CdZn3O4 (Imm2)

This crystal was derived from MgZn3O4 (Imm2; itself made from ZnO by substitution) by replacing Mg by Cd.

We optimised the atoms and lattice with plane-wave PBEsol in VASP, keeping the symmetry. For comparison we relaxed it with the machine-learned potential SevenNet-0.

Computing times, on virtual CPUs of a shared server
Method | k-points | One run
PBEsol (VASP) | 12×12×12 | 3.4 min on 6 CPUs
SevenNet-0 | n/a | under 1 s on 1 CPU
One run is the wall time to compute the 8-atom cell from scratch, at fixed geometry with those k-points, plus any analysis of its bands, orbitals and charges, which differs between methods.

A machine-learned potential finds that this structure, once disturbed, distorts and gains at least 66 meV per atom.

{"space_group": "Imm2 (No. 44)", "abc_angstrom": [3.506, 9.117, 6.185], "angles": [90, 90, 90], "sites": [["O", "2a", 0, 0, 0.1434], ["O", "4d", 0, 0.2428, 0.8327], ["O", "2b", 0, 0.5, 0.1889], ["Cd", "2b", 0.5, 0, 0.3415], ["Zn", "4d", 0, 0.2493, 0.1644], ["Zn", "2a", 0, 0, 0.832]]}

Zn has 5 O at 1.93 to 2.29 Å; Cd has 5 O at 2.14 to 2.35 Å.

Property | PBEsol | SevenNet-0
Band gap (eV) | 0.23 | n/a
Formation energy (eV/atom) | −1.282 | −1.257
Volume per atom (Å³) | 12.36 | 12.97

At 0 K, SevenNet-0 finds it unstable, with imaginary vibration at the zone centre (down to 158i cm⁻¹).